Relaxed structures: Mn4FeAl5

In Mn4FeAl5, every Mn atom was replaced by Ti or Re. Each began in the structure of Mn4FeAl5, and the atoms and the lattice relaxed within its symmetry.

Mn4FeAl5 (P4/mmm), spin-polarized, relaxed in PBEsol (VASP):
{"group": "P4/mmm", "cell": {"a": 2.794, "c": 15.89}, "sites": [["Al", "1d", 0.5, 0.5, 0.5], ["Al", "2h", 0.5, 0.5, 0.0883], ["Al", "2h", 0.5, 0.5, 0.2933], ["Fe", "1a", 0, 0, 0], ["Mn", "2g", 0, 0, 0.1914], ["Mn", "2g", 0, 0, 0.3963]]}

Mn4FeAl5 (P4/mmm), spin-polarized, relaxed in r2SCAN (VASP) (doubtful):
{"group": "P4/mmm", "cell": {"a": 2.698, "c": 18.196}, "sites": [["Al", "1d", 0.5, 0.5, 0.5], ["Al", "2h", 0.5, 0.5, 0.0986], ["Al", "2h", 0.5, 0.5, 0.2982], ["Fe", "1a", 0, 0, 0], ["Mn", "2g", 0, 0, 0.1972], ["Mn", "2g", 0, 0, 0.3992]]}

Ti4FeAl5 (P4/mmm), relaxed in r2SCAN (VASP):
{"group": "P4/mmm", "cell": {"a": 2.835, "c": 18.855}, "sites": [["Al", "1d", 0.5, 0.5, 0.5], ["Al", "2h", 0.5, 0.5, 0.0722], ["Al", "2h", 0.5, 0.5, 0.2853], ["Fe", "1a", 0, 0, 0], ["Ti", "2g", 0, 0, 0.1795], ["Ti", "2g", 0, 0, 0.392]]}

Re4FeAl5 (P4/mmm), unstable to distortion according to a learned potential, relaxed in r2SCAN (VASP):
{"group": "P4/mmm", "cell": {"a": 2.965, "c": 15.431}, "sites": [["Al", "1d", 0.5, 0.5, 0.5], ["Al", "2h", 0.5, 0.5, 0.0864], ["Al", "2h", 0.5, 0.5, 0.295], ["Fe", "1a", 0, 0, 0], ["Re", "2g", 0, 0, 0.1916], ["Re", "2g", 0, 0, 0.3978]]}

Ti4FeAl5 (P4/mmm), held on the lattice of Mn4FeAl5, relaxed in PBEsol (VASP):
{"group": "P4/mmm", "cell": {"a": 2.794, "c": 15.892}, "sites": [["Al", "1d", 0.5, 0.5, 0.5], ["Al", "2h", 0.5, 0.5, 0.0789], ["Al", "2h", 0.5, 0.5, 0.2899], ["Fe", "1a", 0, 0, 0], ["Ti", "2g", 0, 0, 0.1858], ["Ti", "2g", 0, 0, 0.3952]]}

Ti4FeAl5 (P4/mmm), held on the lattice of Mn4FeAl5, relaxed in r2SCAN (VASP) (doubtful: it relaxed to a cell whose proportions differ from the given one's by over 8%):
{"group": "P4/mmm", "cell": {"a": 2.725, "c": 17.689}, "sites": [["Al", "1d", 0.5, 0.5, 0.5], ["Al", "2h", 0.5, 0.5, 0.0749], ["Al", "2h", 0.5, 0.5, 0.2874], ["Fe", "1a", 0, 0, 0], ["Ti", "2g", 0, 0, 0.1824], ["Ti", "2g", 0, 0, 0.3938]]}
